Monoclinic V2Te3 from first principles

The starting structure is a calculated one from the Open Quantum Materials Database.

We optimised the atoms and lattice with plane-wave r2SCAN+D3(BJ) in our DFT code, keeping the symmetry. We then ran the hybrid HSE06+D3(BJ) (our DFT code) and the hybrid HSE12s (our DFT code) on the result. For comparison we relaxed it with rVV10 (our DFT code).

Computing times, on virtual CPUs of a shared AMD EPYC server
Method | k-points | One run
r2SCAN+D3(BJ) (our DFT code) | 9×9×9 | 2.5 min on 2 CPUs
r2SCAN+D3(BJ) (GPAW) | 9×9×9 | not given
rVV10 (our DFT code) | 9×9×9 | 1.8 min on 2 CPUs
r2SCAN+D3(BJ)+SOC (our DFT code) | 9×9×9 | 2 min on 12 CPUs
HSE06+D3(BJ) (our DFT code) | 9×9×9 | 2.2 min on 16 CPUs
HSE12s (our DFT code) | 9×9×9 | 2.1 min on 16 CPUs
PBEsol+DMFT (w2dynamics) | 10×10×10 | not given
One run is the wall time to compute the 10-atom cell from scratch, at fixed geometry with those k-points, plus any analysis of its bands, orbitals and charges, which differs between methods. DMFT's k-points and times are for primitive cells, which can have fewer atoms, and one run covers its bands and all the iterations of its loop.

HSE06+D3(BJ) tends to make a metal's bands too wide and its moments too large, so a GGA is often nearer to measurement. HSE12s tends to make a metal's bands too wide and its moments too large, so a GGA is often nearer to measurement. HSE12s is a refit of the screened hybrid HSE06, with more exact exchange of half the range. The density of states is a broadened average over interpolated bands, and can be 20% or more from the value at the Fermi level itself.

Property | Method and value
Formation energy (eV/atom) | r2SCAN+D3(BJ) gives −0.356, rVV10 gives −0.229
Volume per atom (Å³) | r2SCAN+D3(BJ) gives 23.77, rVV10 gives 24.74
Bulk modulus (GPa) | rVV10 gives 38
Density of states at E_F (states/eV per atom) | r2SCAN+D3(BJ) gives 0.55, HSE06+D3(BJ) gives 0.29, rVV10 gives 0.73, HSE12s gives 0.28
Shear modulus (GPa) | rVV10 gives 17
Highest phonon at Γ (cm⁻¹) | rVV10 gives 285

It has no band gap in r2SCAN+D3(BJ), and the states at the Fermi level are mainly V d. It has none in HSE06+D3(BJ) or HSE12s either. Dynamical mean-field theory (PBEsol+DMFT in w2dynamics; U = 4.9 eV and J = 0.64 eV on V d; a static U of 2 eV on Te p) describes the paramagnet at 600 K. Such results depend on U and J, and some true Mott insulators stay metals. The paramagnet is a Fermi liquid. It has a mass enhancement of 1.5 and no large unscreened d moment.

At 0 K, rVV10 finds no imaginary vibration at the zone centre.

data_V2Te3
_symmetry_space_group_name_H-M 'C2/m'
_symmetry_Int_Tables_number 12
_cell_length_a 14.302
_cell_length_b 3.392
_cell_length_c 11.935
_cell_angle_alpha 90
_cell_angle_beta 124.83
_cell_angle_gamma 90
loop_
_atom_site_label
_atom_site_fract_x
_atom_site_fract_y
_atom_site_fract_z
V1 0.0828 0 0.1424
V2 0.2714 0 0.6139
Te1 0.0763 0 0.3609
Te2 0.3088 0 0.2904
Te3 0.3989 0 0.0264